Relaxed structures: NaN3

In NaN3, every N atom was replaced by P or As. Each began in the structure of NaN3, and the atoms and the lattice relaxed within its symmetry.

NaN3 (R-3m), relaxed in WC (Quantum ESPRESSO):
{"group": "R-3m", "cell": {"a": 3.678, "c": 15.29}, "sites": [["N", "3b", 0, 0, 0.5], ["N", "6c", 0, 0, 0.4226], ["Na", "3a", 0, 0, 0]]}

NaN3 (R-3m), relaxed in r2SCAN (GPAW):
{"group": "R-3m", "cell": {"a": 3.599, "c": 15.264}, "sites": [["N", "3b", 0, 0, 0.5], ["N", "6c", 0, 0, 0.4232], ["Na", "3a", 0, 0, 0]]}

NaP3 (R-3m), relaxed in WC (Quantum ESPRESSO):
{"group": "R-3m", "cell": {"a": 5.053, "c": 16.692}, "sites": [["Na", "3b", 0, 0, 0.5], ["P", "3a", 0, 0, 0], ["P", "6c", 0, 0, 0.1187]]}

NaP3 (R-3m), relaxed in r2SCAN (GPAW) (doubtful: it relaxed to a cell whose proportions differ from the given one's by over 8%):
{"group": "R-3m", "cell": {"a": 4.92, "c": 18.269}, "sites": [["Na", "3a", 0, 0, 0], ["P", "3b", 0, 0, 0.5], ["P", "6c", 0, 0, 0.3929]]}

NaP3 (R-3m), relaxed in LDA (SIESTA):
{"group": "R-3m", "cell": {"a": 4.923, "c": 16.052}, "sites": [["Na", "3a", 0, 0, 0], ["P", "3b", 0, 0, 0.5], ["P", "6c", 0, 0, 0.3757]]}

NaAs3 (R-3m), unstable to distortion according to a learned potential, relaxed in WC (Quantum ESPRESSO):
{"group": "R-3m", "cell": {"a": 5.17, "c": 17.27}, "sites": [["As", "3a", 0, 0, 0], ["As", "6c", 0, 0, 0.1304], ["Na", "3b", 0, 0, 0.5]]}
